W2V2S7Te (P3m1)

W2V2S7Te was built from Mo2V2S7Te (P3m1; itself made from MoS2 by substitution) by replacing Mo by W.

Structure relaxed by PBE+D3(BJ) in the program GPAW. Also run on that structure: LDA (VASP).

Computing times, on virtual CPUs of a shared server
Method | k-points | One run
PBE+D3(BJ) (GPAW) | 11×11×1 | 3.2 min on 8 CPUs
LDA (VASP) | 11×11×1 | not given
One run is the wall time to compute the 12-atom cell from scratch, at fixed geometry with those k-points, plus any analysis of its bands, orbitals and charges, which differs between methods.

The density of states is a broadened average over interpolated bands, and can be 20% or more from the value at the Fermi level itself. The formation energy's elemental references include the S8 molecule. The spins were started parallel, and another order may lie lower.

The crystal is trigonal (P3m1). Its primitive cell in POSCAR format:
W2V2S7Te
1.0
-1.5969 2.766 0
-1.5969 -2.766 0
0 0 24.0102
S V W Te
7 2 2 1
Direct
0.6667 0.3333 0.1783
0 0 0.4469
0.6667 0.3333 0.0558
0 0 0.8147
0.6667 0.3333 0.6948
0 0 0.9375
0.6667 0.3333 0.5649
0 0 0.1167
0.6667 0.3333 0.8763
0.6667 0.3333 0.3835
0 0 0.6298
0 0 0.3008

Property | PBE+D3(BJ) | LDA
Formation energy (eV/atom) | −0.845 | n/a
Spin moment per atom (μB) | 0.13 | 0.06
Volume per atom (Å³) | 17.68 | n/a
Density of states within 0.4 eV of E_F (states/eV per atom) | 0.37 | 0.46

It has no band gap in PBE+D3(BJ), and the states at the Fermi level are mainly V d.